Relaxed structures: Mn3Ni6InGa2

Biaxial strain was applied to Mn3Ni6InGa2 in the (0001) plane. Positive strain is tensile. Indices refer to the conventional cell of the ordered crystal (P-3m1). On the cubic axes of the simpler crystal in which Ga and In aren't told apart, (0001) is of the type {111}. The atoms and the rest of the lattice relaxed, so that the only stress is the imposed one.

Mn3Ni6InGa2 (P-3m1), -2.4% biaxial strain in the (0001) plane, spin-polarized, relaxed in PBE:
{"group": "P-3m1", "cell": {"a": 4.054, "c": 10.496}, "sites": [["Ga", "2d", "1/3", "2/3", 0.1587], ["In", "1b", 0, 0, 0.5], ["Mn", "1a", 0, 0, 0], ["Mn", "2d", "1/3", "2/3", 0.6742], ["Ni", "2c", 0, 0, 0.2402], ["Ni", "2d", "1/3", "2/3", 0.3923], ["Ni", "2d", "1/3", "2/3", 0.918]]}

Mn3Ni6InGa2 (P-3m1), -1.2% biaxial strain in the (0001) plane, spin-polarized, relaxed in PBE:
{"group": "P-3m1", "cell": {"a": 4.104, "c": 10.371}, "sites": [["Ga", "2d", "1/3", "2/3", 0.1597], ["In", "1b", 0, 0, 0.5], ["Mn", "1a", 0, 0, 0], ["Mn", "2d", "1/3", "2/3", 0.6729], ["Ni", "2c", 0, 0, 0.2406], ["Ni", "2d", "1/3", "2/3", 0.3958], ["Ni", "2d", "1/3", "2/3", 0.9176]]}

Mn3Ni6InGa2 (P-3m1), +1.2% biaxial strain in the (0001) plane, spin-polarized, relaxed in PBE:
{"group": "P-3m1", "cell": {"a": 4.204, "c": 10.187}, "sites": [["Ga", "2d", "1/3", "2/3", 0.1612], ["In", "1b", 0, 0, 0.5], ["Mn", "1a", 0, 0, 0], ["Mn", "2d", "1/3", "2/3", 0.6711], ["Ni", "2c", 0, 0, 0.241], ["Ni", "2d", "1/3", "2/3", 0.401], ["Ni", "2d", "1/3", "2/3", 0.9172]]}

Mn3Ni6InGa2 (P-3m1), +2.4% biaxial strain in the (0001) plane, spin-polarized, relaxed in PBE:
{"group": "P-3m1", "cell": {"a": 4.254, "c": 10.12}, "sites": [["Ga", "2d", "1/3", "2/3", 0.1618], ["In", "1b", 0, 0, 0.5], ["Mn", "1a", 0, 0, 0], ["Mn", "2d", "1/3", "2/3", 0.6705], ["Ni", "2c", 0, 0, 0.2411], ["Ni", "2d", "1/3", "2/3", 0.4029], ["Ni", "2d", "1/3", "2/3", 0.9173]]}

Mn3Ni6InGa2 (P-3m1), +2.4% biaxial strain in the (0001) plane, other dimensions held, spin-polarized, relaxed in PBE:
{"group": "P-3m1", "cell": {"a": 4.254, "c": 10.268}, "sites": [["Ga", "2d", "1/3", "2/3", 0.1612], ["In", "1b", 0, 0, 0.5], ["Mn", "1a", 0, 0, 0], ["Mn", "2d", "1/3", "2/3", 0.6713], ["Ni", "2c", 0, 0, 0.2409], ["Ni", "2d", "1/3", "2/3", 0.4006], ["Ni", "2d", "1/3", "2/3", 0.9175]]}
